Orthorhombic CsRb3C4N4 from first principles

This crystal was derived from KCN (Pmmn) by replacing K by Rb, then replacing 25% of the Rb by Cs in an ordered pattern.

How was it computed?
We optimised the atoms and lattice with plane-wave HSE06 in our DFT code, keeping the symmetry. For comparison we relaxed it with r2SCAN (our DFT code), the machine-learned potential MACE-MPA-0 and PBEsol (our DFT code).

Computing times, on virtual CPUs of a shared AMD EPYC server
Method | k-points | One run
HSE06 (our DFT code) | 4×4×4 | 1.9 min on 2 CPUs
PBEsol (our DFT code) | 4×4×4 | 32 s on 1 CPU
r2SCAN (our DFT code) | 4×4×4 | 57 s on 1 CPU
HSE06+BSE (VASP) | 3×3×3 | not given
MACE-MPA-0 | n/a | under 1 s on 1 CPU
One run is the wall time to compute the 12-atom cell from scratch, at fixed geometry with those k-points, plus any analysis of its bands, orbitals and charges, which differs between methods. The time of a method with +BSE in its name includes its semilocal bands and screening, but not the run whose gap it borrows.

The formation energy's elemental references include diamond-cubic C.

What does the calculation predict?
Method | Band gap (eV) | Formation energy (eV/atom) | Volume per atom (Å³) | Long-wavelength refractive index
HSE06 | 6.82 | −0.292 | 28.07 | n/a
r2SCAN | 5.66 | −0.406 | 27.53 | n/a
MACE-MPA-0 | n/a | −0.299 | 27.49 | n/a
PBEsol | 5.00 | −0.218 | 26.75 | 1.46

In HSE06 the gap is indirect. Excitons were added by the Bethe-Salpeter equation (HSE06+BSE, in VASP), on PBEsol bands moved rigidly to the gap of HSE06. A supercell's folded zone can make an indirect gap and its exciton count as direct. In tests, such excitons' binding energies lay up to 35% above those of published calculations. The ions are held still. In a polar crystal their screening weakens the real binding, at times severalfold if it is well under 1 eV. The equation's k-mesh and limited bands can put its refractive index 5% off, or 10% near the absorption edge. HSE06's gap is often 1 to 3 eV too narrow in a wide-gap crystal, and about 1 eV in a thin film, which puts the excitons too low by as much, and an index up to 15% too high. In HSE06+BSE, the lowest direct exciton's binding energy is 3.28 eV, the lowest bright exciton's energy is 3.74 eV and the mean refractive index at 589 nm is 1.57. The binding energy counts from the smallest direct gap, and that exciton is bright.

What is known of its stability?
At 0 K, HSE06 finds no imaginary vibration at the zone centre, though PBEsol finds a vibration that is very soft or unstable.

Where are the atoms?
The crystal is orthorhombic, Fmm2 (No. 42), with a = 9.196 Å, b = 13.251 Å, c = 11.059 Å. Its sites are C 8c (0, 0.2468, 0.3253), 8d (0.232, 0, 0.1743); N 8c (0, 0.2430, 0.4307), 8d (0.261, 0, 0.0716); Cs 4a (0, 0, 0.8808); Rb 4a (0, 0, 0.3869), 8b (1/4, 1/4, 0.1142). Rb has 4 C at 3.18 to 3.38 and 4 N at 3.00 to 3.35 Å.